Relaxed structures: CaCrMnP2

In CaCrMnP2, one Ca atom in 5 was replaced by Na or Sr. All runs used one cell of 25 atoms, in which the atoms and the lattice relaxed.

Na substituting for Ca in CaCrMnP2 (I-4m2), 1 in 5, spin-polarized, relaxed in PBEsol (VASP):
{"group": "I-4", "cell": {"a": 8.54, "c": 10.051}, "sites": [["Ca", "8g", 0.1005, 0.7, 0.5], ["Cr", "2c", 0, 0.5, 0.25], ["Cr", "8g", 0.0994, 0.1995, 0.7508], ["Mn", "2d", 0, 0.5, 0.75], ["Mn", "8g", 0.0996, 0.1999, 0.2495], ["Na", "2a", 0, 0, 0], ["P", "4e", 0, 0, 0.3726], ["P", "8g", 0.1005, 0.6995, 0.1265], ["P", "8g", 0.1008, 0.6993, 0.8733]]}

Sr substituting for Ca in CaCrMnP2 (I-4m2), 1 in 5, spin-polarized, relaxed in PBEsol (VASP):
{"group": "I-4", "cell": {"a": 8.578, "c": 10.256}, "sites": [["Ca", "8g", 0.1001, 0.6997, 0.5], ["Cr", "2c", 0, 0.5, 0.25], ["Cr", "8g", 0.1001, 0.2, 0.7485], ["Mn", "2d", 0, 0.5, 0.75], ["Mn", "8g", 0.1001, 0.2001, 0.2516], ["P", "4e", 0, 0, 0.3713], ["P", "8g", 0.0998, 0.6993, 0.8687], ["P", "8g", 0.0999, 0.6993, 0.1313], ["Sr", "2a", 0, 0, 0]]}
